Crystal record: La2Y3SbO8I2 (I4mm)

La2Y3SbO8I2 was derived from LaBi2O4I (P4/mmm) by replacing Bi by Y, then replacing 25% of the Y by Sb in an ordered pattern.

The geometry is from HSE06 (VASP, 520 eV cutoff) under symmetry constraints. Values from r2SCAN (VASP) and the machine-learned potential SevenNet-l3i5 follow a separate relaxation.

Computing times, on virtual CPUs of a shared Intel Xeon server
Method | k-points | One run
HSE06 (VASP) | 2×2×2 | 5.6 min on 12 CPUs
r2SCAN (VASP) | 5×5×5 | 5 min on 4 CPUs
SevenNet-l3i5 | n/a | under 1 s on 1 CPU
One run is the wall time to compute the 16-atom cell from scratch, at fixed geometry with those k-points, plus any analysis of its bands, orbitals and charges, which differs between methods. Semilocal runs correct the energies, forces and stresses of HSE06 (VASP) for a coarse k-mesh, and a single run's time leaves them out.

Spin-orbit coupling is left out of the properties listed below, though the crystal holds I and Sb. The formation energy's elemental references include the I2 molecule. The HSE06 k-mesh is coarse, which can put its gap about 0.1 eV off.

Property | HSE06 | r2SCAN | SevenNet-l3i5
Band gap (eV) | 2.85 | 2.26 | n/a
Formation energy (eV/atom) | −3.027 | −3.175 | −2.862
Volume per atom (Å³) | 18.79 | 18.85 | 19.47
Bulk modulus (GPa) | n/a | n/a | 62

In HSE06 the gap is indirect.

At 0 K, SevenNet-l3i5 finds it unstable, with imaginary vibration in a supercell of 64 atoms (down to 37i cm⁻¹). Its HSE06 energy of mixing from LaY2O4I and LaSb2O4I in the P4/mmm structure is −36 meV/atom.

The crystal is tetragonal (I4mm). Its primitive cell in fractional coordinates:
a, b, c = 5.602, 5.602, 10.365 Å; α, β, γ = 105.68°, 105.68°, 90°
O 0.3232 0.8232 0.1583
O 0.835 0.335 0.1583
O 0.6707 0.1707 0.8421
O 0.1714 0.6714 0.8421
O 0.835 0.8232 0.1583
O 0.3232 0.335 0.1583
O 0.1714 0.1707 0.8421
O 0.6707 0.6714 0.8421
I 0.2572 0.2572 0.5143
I 0.7572 0.7572 0.5143
La 0.9959 0.9959 0.9919
La 0.4959 0.4959 0.9919
Sb 0.1233 0.6233 0.2466
Y 0.6257 0.1257 0.2515
Y 0.3712 0.8712 0.7425
Y 0.8728 0.3728 0.7457